SrAl2TiO6 (Imm2)

The starting structure is that of LaAlO3 (Imma), with La replaced by equal parts of Sr and Ti in one ordered arrangement.

How was it computed?
Structure relaxed by PBE in the program GPAW. Also run on that structure: the hybrid HSE06 (VASP). Relaxed separately: the machine-learned potential MACE-MPA-0.

Computing times, on virtual CPUs of a shared server
Method | k-points | One run
PBE (GPAW) | 6×6×6 | 4.5 min on 4 CPUs
revTPSS (VASP) | 6×6×6 | not given
HSE06 (VASP) | 3×3×3 | not given
MACE-MPA-0 | n/a | under 1 s on 1 CPU
One run is the wall time to compute the 10-atom cell from scratch, at fixed geometry with those k-points, plus any analysis of its bands, orbitals and charges, which differs between methods.

A machine-learned potential finds that this structure, once disturbed, distorts and gains at least 19 meV per atom.

What does the calculation predict?
Band gap (eV): PBE gives 2.12, HSE06 gives 3.70
Formation energy (eV/atom): PBE gives −2.830, MACE-MPA-0 gives −3.024
Volume per atom (Å³): PBE gives 10.48, MACE-MPA-0 gives 10.42
Harmonic-mean hole mass (m_e): PBE gives 1.27

In PBE the gap is direct; the valence edge is mainly O p; the conduction edge is mainly Ti d.

What is known of its stability?
At 0 K, MACE-MPA-0 finds it unstable, with imaginary vibration at the zone centre (down to 222i cm⁻¹).

Where are the atoms?
The crystal is orthorhombic (Imm2). Its primitive cell in extended XYZ format, in Å:
10
Lattice="2.7176 -2.5746 -3.7431 -2.7176 -2.5746 3.7431 -2.7176 2.5746 -3.7431" pbc="T T T"
O -1.532 -1.46 -2.351
O 1.532 -1.46 -2.351
O -1.532 -1.46 -5.135
O 1.532 -1.46 -5.135
O -2.718 -0.369 0
O 0 -1.645 0
Al -2.718 -0.026 -1.777
Al 0 -2.601 -1.966
Ti 0 -4.894 0
Sr 0 -0.072 -3.743

Sr has 5 O at 2.28 to 2.49 Å; Ti has 5 O at 1.90 to 2.02 Å; Al has 6 O at 1.81 to 2.19 Å.